Relaxed structures: InAlN2

One point defect at a time was put into InAlN2: In vacancy; Al-on-In antisite; Cu interstitial. The perfect cell has 32 atoms. Its lattice was held, and the atoms relaxed.

A neutral In vacancy in InAlN2 (I-42d), 32-atom cell, spin-polarized, relaxed in PBEsol (VASP):
{"group": "I-4", "cell": {"a": 6.646, "c": 18.413}, "sites": [["Al", "4e", 0, 0, 0.2572], ["Al", "4f", 0, 0.5, 0.5026], ["Al", "8g", 0.2397, 0.2536, 0.1227], ["In", "2a", 0, 0, 0], ["In", "2b", 0, 0, 0.5], ["In", "2c", 0, 0.5, 0.25], ["In", "8g", 0.2465, 0.2509, 0.8747], ["N", "8g", 0.0179, 0.2774, 0.0595], ["N", "8g", 0.0236, 0.7692, 0.3145], ["N", "8g", 0.0247, 0.8219, 0.82], ["N", "8g", 0.0263, 0.2728, 0.5643]]}

A neutral Al-on-In antisite in InAlN2 (I-42d), 32-atom cell, relaxed in PBEsol (VASP):
{"group": "I-4", "cell": {"a": 6.646, "c": 18.413}, "sites": [["Al", "2d", 0, 0.5, 0.75], ["Al", "4e", 0, 0, 0.2505], ["Al", "4f", 0, 0.5, 0.0026], ["Al", "8g", 0.2465, 0.2533, 0.627], ["In", "2a", 0, 0, 0], ["In", "2b", 0, 0, 0.5], ["In", "2c", 0, 0.5, 0.25], ["In", "8g", 0.2449, 0.7457, 0.6271], ["N", "8g", 0.0228, 0.27, 0.0654], ["N", "8g", 0.023, 0.7738, 0.3125], ["N", "8g", 0.0235, 0.7516, 0.8057], ["N", "8g", 0.0248, 0.2758, 0.5616]]}

A neutral Cu interstitial in InAlN2 (I-42d), 32-atom cell, relaxed in PBEsol (VASP):
33
Lattice="4.6997 -4.6997 0 -4.6997 -4.6997 0 0 4.6997 -9.2063" pbc="T T T"
N 0.923 -3.529 -8.105
N -0.942 -1.205 -8.095
N 3.777 -1.171 -8.105
N 0.942 1.205 -8.095
Al 0.002 -2.424 -6.913
In -2.49 -0.01 -6.908
In 2.49 0.01 -6.908
Al -0.002 2.424 -6.913
Cu 0 0 -6.757
N 1.183 -1.418 -5.764
N -1.183 1.418 -5.764
N -1.152 -3.29 -5.722
N -3.547 -1.41 -5.722
In 0 -4.7 -4.551
Al -2.35 -2.35 -4.597
Al 2.35 -2.35 -4.596
In 0 0 -4.36
N -1.412 -5.875 -3.446
N -3.267 -3.491 -3.406
N 1.412 -3.525 -3.446
N -1.433 -1.208 -3.406
In -0.001 -7.023 -2.289
Al -2.341 -4.701 -2.293
Al 2.341 -4.699 -2.293
In 0.001 -2.376 -2.289
N 1.186 -5.646 -1.151
N -1.186 -3.754 -1.151
N 3.526 -3.748 -1.176
N 1.173 -0.952 -1.176
Al 0 -4.7 -0.07
Al 0 0 -0.056
In -2.35 -2.35 -0.005
In 2.35 -2.35 -0.041
